Relaxed structures: Y3Cu8Ga

In Y3Cu8Ga, one Cu atom in 24 (site 2 of 4) was replaced by Zn, Pd or Ag. All runs used one cell of 36 atoms, in which the atoms and the lattice relaxed.

Y3Cu8Ga (Cm), relaxed in r2SCAN:
{"group": "Cm", "cell": {"a": 8.853, "b": 5.114, "c": 8.899, "beta": 109.41}, "sites": [["Cu", "2a", 0.0676, 0.5, 0.2015], ["Cu", "2a", 0.0721, 0, 0.706], ["Cu", "2a", 0.3174, 0, 0.9521], ["Cu", "2a", 0.3193, 0.5, 0.458], ["Cu", "4b", 0.3168, 0.2508, 0.2014], ["Cu", "4b", 0.3171, 0.2447, 0.7059], ["Ga", "2a", 0.1385, 0.5, 0.9158], ["Y", "2a", 0.0151, 0.5, 0.545], ["Y", "2a", 0.1267, 0, 0.38], ["Y", "2a", 0.4993, 0.5, 0.998]]}

Y3Cu8Ga (Cm), relaxed in PBEsol:
{"group": "Cm", "cell": {"a": 8.775, "b": 5.069, "c": 8.835, "beta": 109.38}, "sites": [["Cu", "2a", 0.0676, 0.5, 0.2018], ["Cu", "2a", 0.0717, 0, 0.7063], ["Cu", "2a", 0.3175, 0, 0.9524], ["Cu", "2a", 0.3191, 0.5, 0.4572], ["Cu", "4b", 0.317, 0.2506, 0.2018], ["Cu", "4b", 0.3175, 0.2457, 0.7063], ["Ga", "2a", 0.1377, 0.5, 0.9131], ["Y", "2a", 0.0145, 0.5, 0.5435], ["Y", "2a", 0.1269, 0, 0.3809], ["Y", "2a", 0.4998, 0.5, 0.9997]]}

Zn substituting for Cu (site 2 of 4) in Y3Cu8Ga (Cm), 1 in 24, relaxed in r2SCAN:
36
Lattice="-7.6943 -4.4423 -0.0003 7.6964 -4.4459 0.0001 2.565 1.4809 8.3828" pbc="T T T"
Y -2.563 -4.443 0.02
Y 2.567 -4.444 0.02
Y -0.001 -0.001 0.016
Cu -5.133 -2.963 0.403
Cu 0.008 -2.969 0.404
Cu 5.129 -2.955 0.404
Ga 0.003 -5.93 0.694
Ga -2.562 -1.479 0.666
Ga 2.562 -1.478 0.694
Cu -2.563 -5.951 2.467
Cu 2.562 -5.959 2.465
Cu -6.381 -3.684 2.465
Cu -3.877 -3.69 2.464
Cu -1.251 -3.689 2.464
Cu 1.262 -3.69 2.467
Cu 3.876 -3.685 2.464
Cu 6.381 -3.68 2.463
Cu 0.005 -1.522 2.463
Y 0.001 -5.917 3.801
Y -2.573 -1.485 3.79
Y 2.572 -1.486 3.801
Cu -2.564 -4.443 4.541
Cu 2.567 -4.445 4.541
Zn -0.001 -0.001 4.568
Y -0.002 -2.988 5.206
Y 5.108 -2.954 5.206
Y -5.105 -2.947 5.205
Cu -1.289 -5.183 6.697
Cu 1.291 -5.182 6.699
Cu 3.843 -5.181 6.699
Cu -2.563 -2.97 6.699
Cu 2.564 -2.971 6.697
Cu 7.696 -2.955 6.705
Cu -1.29 -0.745 6.703
Cu 1.292 -0.746 6.705
Cu 3.854 -0.737 6.699

Zn substituting for Cu (site 2 of 4) in Y3Cu8Ga (Cm), 1 in 24, relaxed in PBEsol:
36
Lattice="-7.6248 -4.4022 -0.0005 7.6265 -4.4052 0.0003 2.542 1.4676 8.3291" pbc="T T T"
Y -2.54 -4.402 0.006
Y 2.544 -4.404 0.006
Y -0.001 -0.001 0.001
Cu -5.087 -2.937 0.398
Cu 0.008 -2.943 0.399
Cu 5.082 -2.927 0.399
Ga 0.003 -5.876 0.713
Ga -2.538 -1.465 0.693
Ga 2.539 -1.465 0.713
Cu -2.539 -5.891 2.448
Cu 2.539 -5.899 2.445
Cu -6.33 -3.655 2.446
Cu -3.838 -3.659 2.445
Cu -1.246 -3.657 2.445
Cu 1.255 -3.658 2.448
Cu 3.837 -3.656 2.445
Cu 6.329 -3.652 2.444
Cu 0.004 -1.501 2.443
Y 0.001 -5.862 3.788
Y -2.551 -1.473 3.781
Y 2.551 -1.473 3.788
Cu -2.541 -4.403 4.518
Cu 2.543 -4.404 4.519
Zn -0.001 -0.001 4.544
Y -0.002 -2.96 5.165
Y -5.059 -2.921 5.164
Y 5.062 -2.927 5.166
Cu -1.276 -5.136 6.65
Cu 1.277 -5.135 6.652
Cu 3.809 -5.134 6.653
Cu -2.54 -2.941 6.653
Cu 2.541 -2.942 6.65
Cu 7.627 -2.928 6.66
Cu -1.279 -0.738 6.657
Cu 1.28 -0.739 6.659
Cu 3.818 -0.732 6.652

Pd substituting for Cu (site 2 of 4) in Y3Cu8Ga (Cm), 1 in 24, relaxed in r2SCAN:
36
Lattice="-7.6583 -4.4215 -0.0013 7.6562 -4.4178 0.0006 2.5538 1.4744 8.4613" pbc="T T T"
Y -7.651 -4.418 0
Y -2.549 -4.433 0.023
Y 2.542 -4.409 0.024
Cu 0.001 -2.963 0.404
Cu -5.094 -2.941 0.401
Cu 5.09 -2.935 0.404
Ga 0.005 -5.897 0.731
Ga -2.55 -1.472 0.733
Ga 2.552 -1.465 0.732
Cu -6.34 -3.66 2.424
Cu 6.345 -3.662 2.426
Cu -0.001 -1.513 2.425
Cu -2.561 -5.926 2.491
Cu 2.557 -5.915 2.486
Cu -3.847 -3.667 2.486
Cu -1.256 -3.675 2.49
Cu 1.243 -3.672 2.491
Cu 3.846 -3.668 2.491
Y -0.002 -5.89 3.84
Y -2.556 -1.476 3.827
Y 2.554 -1.474 3.841
Cu -2.552 -4.424 4.588
Cu 2.549 -4.416 4.589
Pd 0.001 0.001 4.58
Y -5.114 -2.952 5.243
Y 5.119 -2.958 5.25
Y -0.005 -2.928 5.249
Cu 3.822 -5.158 6.754
Cu -1.28 -5.147 6.757
Cu 1.275 -5.147 6.751
Cu -2.558 -2.95 6.753
Cu 2.559 -2.953 6.757
Cu 7.657 -2.941 6.814
Cu -1.272 -0.735 6.82
Cu 1.279 -0.737 6.813
Cu 3.836 -0.74 6.752

Pd substituting for Cu (site 2 of 4) in Y3Cu8Ga (Cm), 1 in 24, relaxed in PBEsol:
36
Lattice="-7.5958 -4.3854 -0.0023 7.5944 -4.383 0.0011 2.5338 1.4629 8.3925" pbc="T T T"
Y -2.53 -4.395 0.01
Y 2.523 -4.376 0.011
Cu -5.052 -2.917 0.395
Cu 0.002 -2.94 0.398
Cu 5.049 -2.911 0.399
Ga 0.003 -5.849 0.743
Ga -2.528 -1.46 0.744
Ga 2.53 -1.456 0.744
Cu -6.292 -3.633 2.403
Cu 6.299 -3.635 2.406
Cu 0 -1.496 2.405
Cu -2.54 -5.873 2.467
Cu 2.539 -5.863 2.465
Cu -3.81 -3.638 2.464
Cu -1.248 -3.649 2.467
Cu 1.239 -3.646 2.468
Cu 3.81 -3.639 2.468
Y -0.001 -5.846 3.824
Y -2.532 -1.462 3.811
Y 2.532 -1.461 3.825
Pd 0.002 0.001 4.546
Cu -2.531 -4.388 4.556
Cu 2.529 -4.381 4.557
Y -5.071 -2.928 5.193
Y -0.004 -2.905 5.197
Y 5.076 -2.933 5.198
Cu -1.268 -5.106 6.698
Cu 1.266 -5.106 6.694
Cu 3.792 -5.117 6.695
Cu -2.536 -2.926 6.694
Cu 2.538 -2.928 6.699
Cu 3.806 -0.734 6.695
Cu 7.596 -2.917 6.754
Cu -1.263 -0.729 6.757
Cu 1.27 -0.732 6.752
Y -5.056 -2.919 8.381

Ag substituting for Cu (site 2 of 4) in Y3Cu8Ga (Cm), 1 in 24, relaxed in r2SCAN:
36
Lattice="-7.6878 -4.4385 -0.0015 7.6898 -4.442 0.0008 2.5639 1.4802 8.4564" pbc="T T T"
Y -2.563 -4.437 0.033
Y 2.566 -4.443 0.033
Y -0.001 -0.001 0.007
Cu -5.124 -2.958 0.402
Cu 0.018 -2.993 0.403
Cu 5.107 -2.93 0.404
Ga 0 -5.926 0.69
Ga -2.556 -1.475 0.73
Ga 2.558 -1.479 0.691
Cu -6.358 -3.671 2.422
Cu 6.357 -3.676 2.42
Cu -0.003 -1.537 2.419
Cu -2.562 -5.947 2.49
Cu 2.573 -5.95 2.49
Cu -3.864 -3.677 2.489
Cu -1.257 -3.682 2.489
Cu 1.258 -3.688 2.491
Cu 3.873 -3.689 2.49
Y 0.001 -5.9 3.803
Y -2.578 -1.488 3.823
Y 2.581 -1.491 3.804
Cu -2.561 -4.44 4.581
Cu 2.564 -4.44 4.582
Ag 0.001 0.001 4.587
Y 0.005 -2.993 5.267
Y -5.1 -2.945 5.26
Y 5.1 -2.941 5.268
Cu -1.287 -5.176 6.755
Cu 1.287 -5.18 6.756
Cu 3.844 -5.176 6.755
Cu -2.559 -2.963 6.754
Cu 2.563 -2.969 6.756
Cu 7.688 -2.951 6.823
Cu -1.286 -0.743 6.818
Cu 1.291 -0.748 6.822
Cu 3.847 -0.738 6.757

Ag substituting for Cu (site 2 of 4) in Y3Cu8Ga (Cm), 1 in 24, relaxed in PBEsol:
36
Lattice="-7.62 -4.3994 -0.0021 7.6214 -4.4018 0.001 2.5418 1.4675 8.3974" pbc="T T T"
Y -2.54 -4.399 0.018
Y 2.542 -4.402 0.019
Cu 0.017 -2.966 0.398
Cu -5.079 -2.932 0.397
Cu 5.062 -2.904 0.399
Ga 0.002 -5.874 0.712
Ga -2.533 -1.463 0.742
Ga 2.535 -1.463 0.713
Cu -6.31 -3.643 2.403
Cu 6.309 -3.646 2.401
Cu -0.001 -1.514 2.4
Cu -2.541 -5.889 2.47
Cu 2.548 -5.891 2.468
Cu -1.249 -3.654 2.468
Cu 1.251 -3.658 2.471
Cu 3.833 -3.657 2.469
Cu -3.826 -3.649 2.467
Y 0.001 -5.848 3.794
Y -2.555 -1.475 3.805
Y 2.558 -1.477 3.795
Cu -2.539 -4.4 4.556
Cu 2.541 -4.4 4.557
Ag 0.001 0.001 4.559
Y 0.003 -2.964 5.223
Y -5.055 -2.918 5.216
Y 5.056 -2.917 5.224
Cu -1.275 -5.131 6.703
Cu 1.275 -5.133 6.705
Cu 3.811 -5.13 6.705
Cu -2.536 -2.936 6.704
Cu 2.541 -2.94 6.704
Cu 3.813 -0.732 6.706
Cu 7.62 -2.923 6.771
Cu -1.275 -0.736 6.767
Cu 1.28 -0.741 6.77
Y -5.079 -2.933 8.388
